Relaxed structures: CdIn2SnO6

In CdIn2SnO6, every In atom was replaced by Al, Sc or Ga. Each began in the structure of CdIn2SnO6, and the atoms and the lattice relaxed within its symmetry.

CdIn2SnO6 (P-6m2), unstable to distortion according to a learned potential, relaxed in LDA (VASP):
{"group": "P-6m2", "cell": {"a": 3.537, "c": 12.346}, "sites": [["Cd", "1f", "2/3", "1/3", 0.5], ["In", "2g", 0, 0, 0.2581], ["O", "1a", 0, 0, 0], ["O", "1b", 0, 0, 0.5], ["O", "2h", "1/3", "2/3", 0.1601], ["O", "2i", "2/3", "1/3", 0.3101], ["Sn", "1c", "1/3", "2/3", 0]]}

CdAl2SnO6 (P-6m2), unstable to distortion according to a learned potential, relaxed in LDA (VASP):
{"group": "P-6m2", "cell": {"a": 3.352, "c": 12.251}, "sites": [["Al", "2g", 0, 0, 0.2532], ["Cd", "1f", "2/3", "1/3", 0.5], ["O", "1a", 0, 0, 0], ["O", "1b", 0, 0, 0.5], ["O", "2h", "1/3", "2/3", 0.1641], ["O", "2i", "2/3", "1/3", 0.2991], ["Sn", "1c", "1/3", "2/3", 0]]}

CdSc2SnO6 (P-6m2), unstable to distortion according to a learned potential, relaxed in LDA (VASP):
{"group": "P-6m2", "cell": {"a": 3.502, "c": 12.005}, "sites": [["Cd", "1f", "2/3", "1/3", 0.5], ["O", "1a", 0, 0, 0], ["O", "1b", 0, 0, 0.5], ["O", "2h", "1/3", "2/3", 0.1636], ["O", "2i", "2/3", "1/3", 0.3053], ["Sc", "2g", 0, 0, 0.2613], ["Sn", "1c", "1/3", "2/3", 0]]}

CdGa2SnO6 (P-6m2), unstable to distortion according to a learned potential, relaxed in LDA (VASP):
{"group": "P-6m2", "cell": {"a": 3.397, "c": 12.307}, "sites": [["Cd", "1f", "2/3", "1/3", 0.5], ["Ga", "2g", 0, 0, 0.2539], ["O", "1a", 0, 0, 0], ["O", "1b", 0, 0, 0.5], ["O", "2h", "1/3", "2/3", 0.1624], ["O", "2i", "2/3", "1/3", 0.3022], ["Sn", "1c", "1/3", "2/3", 0]]}

CdGa2SnO6 (P-6m2), held on the lattice of CdIn2SnO6, relaxed in r2SCAN (VASP):
{"group": "P-6m2", "cell": {"a": 3.57, "c": 12.556}, "sites": [["Cd", "1f", "2/3", "1/3", 0.5], ["Ga", "2g", 0, 0, 0.2522], ["O", "1a", 0, 0, 0], ["O", "1b", 0, 0, 0.5], ["O", "2h", "1/3", "2/3", 0.1589], ["O", "2i", "2/3", "1/3", 0.2964], ["Sn", "1c", "1/3", "2/3", 0]]}

CdGa2SnO6 (P-6m2), held on the lattice of CdIn2SnO6, relaxed in LDA (VASP):
{"group": "P-6m2", "cell": {"a": 3.537, "c": 12.346}, "sites": [["Cd", "1f", "2/3", "1/3", 0.5], ["Ga", "2g", 0, 0, 0.2541], ["O", "1a", 0, 0, 0], ["O", "1b", 0, 0, 0.5], ["O", "2h", "1/3", "2/3", 0.1617], ["O", "2i", "2/3", "1/3", 0.2995], ["Sn", "1c", "1/3", "2/3", 0]]}
